Relaxed structures: CdSn5O6

In CdSn5O6, every Cd atom was replaced by Mg or Ge. Each began in the structure of CdSn5O6, and the atoms and the lattice relaxed within its symmetry.

CdSn5O6 (P4mm), relaxed in rev-vdW-DF2 (VASP):
{"group": "P4mm", "cell": {"a": 3.897, "c": 14.273}, "sites": [["Cd", "1a", 0, 0, 0.404], ["O", "2c", 0, 0.5, 0.3328], ["O", "2c", 0, 0.5, 0.6654], ["O", "2c", 0, 0.5, 0.9989], ["Sn", "1a", 0, 0, 0.0827], ["Sn", "1a", 0, 0, 0.7492], ["Sn", "1b", 0.5, 0.5, 0.2596], ["Sn", "1b", 0.5, 0.5, 0.5881], ["Sn", "1b", 0.5, 0.5, 0.9223]]}

GeSn5O6 (P4mm), unstable to distortion according to a learned potential, relaxed in rev-vdW-DF2 (VASP):
{"group": "P4mm", "cell": {"a": 3.807, "c": 14.328}, "sites": [["Ge", "1a", 0, 0, 0.4088], ["O", "2c", 0, 0.5, 0.0019], ["O", "2c", 0, 0.5, 0.3414], ["O", "2c", 0, 0.5, 0.6607], ["Sn", "1a", 0, 0, 0.0835], ["Sn", "1a", 0, 0, 0.7423], ["Sn", "1b", 0.5, 0.5, 0.2594], ["Sn", "1b", 0.5, 0.5, 0.5782], ["Sn", "1b", 0.5, 0.5, 0.9198]]}

MgSn5O6 (P4mm), held on the lattice of CdSn5O6, relaxed in rev-vdW-DF2 (VASP):
{"group": "P4mm", "cell": {"a": 3.897, "c": 14.276}, "sites": [["Mg", "1a", 0, 0, 0.3669], ["O", "2c", 0, 0.5, 0.0041], ["O", "2c", 0, 0.5, 0.3381], ["O", "2c", 0, 0.5, 0.6682], ["Sn", "1a", 0, 0, 0.0858], ["Sn", "1a", 0, 0, 0.7503], ["Sn", "1b", 0.5, 0.5, 0.2612], ["Sn", "1b", 0.5, 0.5, 0.5891], ["Sn", "1b", 0.5, 0.5, 0.9257]]}
